Crystal record: MoZrSe3Te (Pm)

MoZrSe3Te was modelled from HfZrSe3Te (Pm; itself made from HfSe2 by substitution) by replacing Hf by Mo.

r2SCAN+rVV10: meta-GGA DFT (VASP), gave the structure
HSE06: hybrid DFT (VASP), at the r2SCAN+rVV10 geometry
rev-vdW-DF2: plane-wave DFT (VASP), relaxed for itself

Computing times, on virtual CPUs of a shared Intel Xeon server
Method | k-points | One run
r2SCAN+rVV10 (VASP) | 6×10×6 | 4.8 min on 2 CPUs
rev-vdW-DF2 (VASP) | 6×10×6 | 2.8 min on 1 CPU
MS-B86bl (VASP) | 6×10×6 | 4.1 min on 2 CPUs
HSE06 (VASP) | 6×8×6 | 24 min on 16 CPUs
One run is the wall time to compute the 6-atom cell from scratch, at fixed geometry with those k-points, plus any analysis of its bands, orbitals and charges, which differs between methods. HSE06 (VASP) takes its exact exchange from every second k-point along each axis.

A machine-learned potential finds that this structure, once disturbed, distorts and gains at least 32 meV per atom. HSE06 tends to make a metal's bands too wide and its moments too large, so a GGA is often nearer to measurement. The density of states is a broadened average over interpolated bands, and can be 20% or more from the value at the Fermi level itself.

Monoclinic, Pm (No. 6), with a = 6.219 Å, b = 3.577 Å, c = 6.453 Å, β = 90.1°
Se 1b (0.152, 1/2, 0.247), 1b (0.840, 1/2, 0.756), 1a (0.679, 0, 0.267)
Zr 1b (0.509, 1/2, 0.018)
Te 1a (0.321, 0, 0.712)
Mo 1a (0.000, 0, 0.001)

Property | Method and value
Formation energy (eV/atom) | r2SCAN+rVV10 gives −0.830, rev-vdW-DF2 gives −0.735
Volume per atom (Å³) | r2SCAN+rVV10 gives 23.92, rev-vdW-DF2 gives 23.26
Density of states at E_F (states/eV per atom) | r2SCAN+rVV10 gives 0.62, HSE06 gives 0.37, rev-vdW-DF2 gives 0.65

It has no band gap in r2SCAN+rVV10, and the states at the Fermi level are mainly Mo d. It has none in HSE06 either.